Relaxed structures: Mn2HgS3

In Mn2HgS3, the spins of the Mn atoms were started parallel, alternating in sign from one plane of Mn to the next, or absent. The atoms, the lattice and the sizes of the moments relaxed in each state.

Mn2HgS3 (Imm2), spins ferromagnetic, relaxed in PBE (VASP):
{"group": "Imm2", "cell": {"a": 4.073, "b": 12.149, "c": 5.73}, "sites": [["Hg", "2b", 0, 0.5, 0.004], ["Mn", "4d", 0, 0.1686, 0.9984], ["S", "2a", 0, 0, 0.2218], ["S", "4d", 0, 0.3249, 0.2638]]}

Mn2HgS3 (Imm2), spins alternating (001) planes, relaxed in PBE (VASP):
{"group": "Imm2", "cell": {"a": 4.043, "b": 12.07, "c": 5.616}, "sites": [["Hg", "2b", 0, 0.5, 0.0015], ["Mn", "4d", 0, 0.1726, 0.9997], ["S", "2a", 0, 0, 0.2147], ["S", "4d", 0, 0.3232, 0.2672]]}

Mn2HgS3 (Imm2), no spin, relaxed in PBE (VASP):
{"group": "Imm2", "cell": {"a": 2.991, "b": 11.692, "c": 6.576}, "sites": [["Hg", "2b", 0, 0.5, 0.0287], ["Mn", "4d", 0, 0.1756, 0.0268], ["S", "2a", 0, 0, 0.0399], ["S", "4d", 0, 0.2687, 0.3139]]}
